Computed properties of AgBaIrH6 (F-43m)

This crystal was modelled from NaBaIrH6 (F-43m) by replacing Na by Ag.

The geometry is from r2SCAN (our DFT code, 500 eV cutoff) under symmetry constraints. Single-point runs followed with the hybrid HSE06 (Quantum ESPRESSO). Values from PBEsol (VASP) follow a separate relaxation.

Computing times, on virtual CPUs of a shared AMD EPYC server
Method | k-points | One run
r2SCAN (our DFT code) | 6×6×6 | 18 s on 1 CPU
PBEsol (VASP) | 6×6×6 | not given
TASK (VASP) | 6×6×6 | not given
revTPSS (VASP) | 6×6×6 | not given
HSE06 (Quantum ESPRESSO) | 4×4×4 | not given
DD-RSH-CAM (our DFT code) | 4×4×4 | 42 s on 1 CPU
RPA@r2SCAN (VASP) | n/a | not given
HSE06+BSE (VASP) | 5×5×5 | not given
One run is the wall time to compute the 9-atom cell from scratch, at fixed geometry with those k-points, plus any analysis of its bands, orbitals and charges, which differs between methods. One run of DD-RSH-CAM (our DFT code) leaves out the run for its permittivity. The time of a method with +BSE in its name includes its semilocal bands and screening, but not the run whose gap it borrows. The RPA's time for a cell covers about twenty starts of its program, on the primitive cell and several k-meshes, which count as one run.

A machine-learned potential finds that this structure, once disturbed, distorts and gains at least 54 meV per atom. Spin-orbit coupling is left out of the properties listed below, though the crystal holds Ir.

The crystal is cubic (F-43m). Its primitive cell in extended XYZ format, in Å:
9
Lattice="0 3.808 3.808 3.808 0 3.808 3.808 3.808 0" pbc="T T T"
H 4.04 5.712 5.712
H 5.712 5.712 7.384
H 7.384 5.712 5.712
H 5.712 5.712 4.04
H 5.712 4.04 5.712
H 5.712 7.384 5.712
Ag 0 0 0
Ba 3.808 3.808 3.808
Ir 5.712 5.712 5.712

At 0 K, r2SCAN finds a vibration that is very soft or unstable. The RPA's numerical error is about 5 meV per atom in a crystal with a clear gap and 15 in one without, or at times three times that, so it doesn't resolve smaller differences. In RPA@r2SCAN (VASP), at the r2SCAN geometry, this crystal's formation energy from the elements is −0.275 eV/atom.

Property | r2SCAN | HSE06 | PBEsol
Band gap (eV) | 3.52 | 4.38 | 2.95
Formation energy (eV/atom) | −0.369 | n/a | −0.332
Volume per atom (Å³) | 12.27 | n/a | 11.62
Harmonic-mean electron mass (m_e) | 0.661 | n/a | 0.619
Harmonic-mean hole mass (m_e) | 1.30 | n/a | 1.01
Mean electronic permittivity | 4.56 | n/a | 5.29

In r2SCAN the gap is indirect; the valence edge is mainly Ir d, H s and Ag d; the conduction edge is mainly H s and Ir d. RevTPSS in the program VASP disagrees on the formation energy, giving −0.208 eV/atom. Excitons were added by the Bethe-Salpeter equation (HSE06+BSE, in VASP), on PBEsol bands moved rigidly to the gap of HSE06. In tests, such excitons' binding energies lay up to 35% above those of published calculations. The ions are held still. In a polar crystal their screening weakens the real binding, at times severalfold if it is well under 1 eV. The equation's k-mesh and limited bands can put its refractive index 5% off, or 10% near the absorption edge. HSE06's gap is often 1 to 3 eV too narrow in a wide-gap crystal, and about 1 eV in a thin film, which puts the excitons too low by as much, and an index up to 15% too high. In HSE06+BSE, the lowest direct exciton's binding energy is 0.57 eV and the mean refractive index at 589 nm is 2.43. The binding energy counts from the smallest direct gap, and that exciton is dark or weak.